Orthorhombic Cs3KRb2Se6 from first principles

This crystal was built from CsRbS2 (Imm2) by replacing 33.3% of the Rb by K in an ordered pattern, then replacing S by Se.

How was it computed?
GPAW relaxed the cell in PBEsol, with GPAW's PBE PAW data sets, plane waves to 800 eV, Gaussian smearing of 0.02 eV. That geometry also served for the hybrid HSE06 (VASP) and r2SCAN (VASP). A copy was also relaxed with the machine-learned potential SevenNet-l3i5.

Computing times, on virtual CPUs of a shared Intel Xeon server
Method | k-points | One run
PBEsol (GPAW) | 4×4×4 | 3.7 min on 8 CPUs
r2SCAN (VASP) | 4×4×4 | not given
mTASK (VASP) | 4×4×4 | not given
B1WC (VASP) | 2×2×2 | not given
HSE06 (VASP) | 2×2×2 | not given
SevenNet-l3i5 | n/a | under 1 s on 1 CPU
One run is the wall time to compute the 12-atom cell from scratch, at fixed geometry with those k-points, plus any analysis of its bands, orbitals and charges, which differs between methods.

Where are the atoms?
The crystal is orthorhombic (Imm2). Its primitive cell in POSCAR format:
Cs3KRb2Se6
1.0
0 -7.3109 0
0 0 9.1748
-7.7569 -3.6554 4.5874
Se K Rb Cs
6 1 2 3
Direct
0.664 0.2741 0
0.0002 0.6033 0.3271
0.3273 0.9304 0.6729
0.336 0.2741 0
0.6727 0.6033 0.3271
0.9998 0.9304 0.6729
0 0.5642 0
0.3334 0.8878 0.3331
0.6666 0.221 0.6669
0 0.0024 0
0.3314 0.3279 0.3372
0.6686 0.6651 0.6628

What is known of its stability?
At 0 K, SevenNet-l3i5 finds no imaginary vibration in a supercell of 24 atoms.

What does the calculation predict?
Property | Method and value
Band gap (eV) | PBEsol gives 1.26, HSE06 gives 2.28, r2SCAN gives 1.60
Formation energy (eV/atom) | PBEsol gives −0.915, SevenNet-l3i5 gives −0.943
Volume per atom (Å³) | PBEsol gives 43.36, SevenNet-l3i5 gives 45.70
Bulk modulus (GPa) | SevenNet-l3i5 gives 8
Harmonic-mean electron mass (m_e) | r2SCAN gives 0.704

In PBEsol the gap is indirect; the valence edge is mainly Se p; the conduction edge is mainly Se p. mTASK in the program VASP disagrees on the band gap, giving 2.86 eV.